Crystal record: CaFe3Al9 (R32)

The starting structure is that of GdNi3Al9 (R32), with Ni replaced by Fe, and Gd replaced by Ca.

VASP relaxed the atoms and the lattice in PBE, with PBE PAW potentials (Al, Ca_pv, Fe_pv), a 520 eV cutoff, Gaussian smearing of 0.1 eV and 5×5×5 k-points along the computed cell's own vectors. The spins are collinear and spin–orbit coupling is left out, so no moment has an orbital part. An atom's moment is the part within a sphere round it, so the atoms' moments needn't add up to the cell's. In a test, such moments on V to Ni lay typically 0.2 to 0.4 μB from measured ordered moments. In a test, a search of spin orders like the one below ended with antiparallel spins for three in four known antiferromagnets, and with parallel ones for seven in eight ferromagnets.

Computing times, on virtual CPUs of a shared Intel Xeon server
Method | k-points | Work | Runs | Total CPU time
PBE (VASP) | 5×5×5 | 1 cell of 26 atoms, relaxed | 9 | 14 h
A total includes any relaxation, mostly from another method's geometry, and further runs for band edges, spin states, other properties or references, whose cells and meshes can differ.

The PBE formation energy is against the pure elements, each relaxed by the same method, and has no fitted corrections. In a test on known compounds, such values lay typically 0.05 eV per atom from measured enthalpies, and over 0.18 in one case of ten. It doesn't show whether the crystal is stable against other compounds.

Net spin moment of the 26-atom cell: PBE gives 0.00 μB
Formation energy: PBE gives −0.210 eV/atom
Volume: PBE gives 16.67 Å³ per atom

In PBE the state given has antiparallel spins that cancel, and no gap or one of under 0.1 eV. Its spins started with sizes of 3 μB on Fe. The crystal was first relaxed from a start with parallel spins, and two other patterns of signs were then tried at that geometry. The lower lay 2 meV per atom of Fe below the first state, so it was relaxed in its turn and is the one given. The first had no atom with a moment of 0.1 μB or more, with a net moment of 0.16 μB for this cell. So small a difference leaves the true order open. The relaxation kept the symmetry of the atoms and their starting spins. Any distortions of under 0.02 Å were then averaged out.

The crystal is trigonal (R32). Its 26-atom cell in fractional coordinates:
a, b, c = 7.316, 7.316, 10.261 Å; α, β, γ = 90°, 110.89°, 120°
Al 0.1071 0.0535 0.1606
Al 0.7898 0.2898 0.5
Al 0.3325 0 0
Al 0.1816 0.7538 0.2833
Al 0.8554 0.1017 0.2833
Al 0.7764 0.3882 0.1646
Al 0.6675 0.6675 0
Al 0.2236 0.6118 0.8354
Al 0.4705 0.8983 0.7167
Al 0.1446 0.2462 0.7167
Al 0 0.7102 0.5
Al 0.5295 0.4278 0.2833
Al 0.8929 0.9465 0.8394
Al 0.2102 0.5 0.5
Al 0 0.3325 0
Al 0.4387 0.7194 0.1581
Al 0.5613 0.2806 0.8419
Al 0.8184 0.5722 0.7167
Ca 0.3338 0.1669 0.5007
Ca 0.6662 0.8331 0.4993
Fe 0.5037 0.5824 0.7477
Fe 0.8264 0.244 0.7477
Fe 0.4963 0.0787 0.2523
Fe 0.1736 0.4176 0.2523
Fe 0.8347 0.756 0.2523
Fe 0.1653 0.9213 0.7477

Spin moments in μB, in the same order of atoms:
PBE: 0.00 0.00 0.01 0.00 0.00 0.00 −0.01 0.00 0.00 0.00 0.00 0.00 0.00 0.00 0.00 0.00 0.00 0.00 0.00 0.00 0.57 0.63 −0.57 −0.63 0.88 −0.88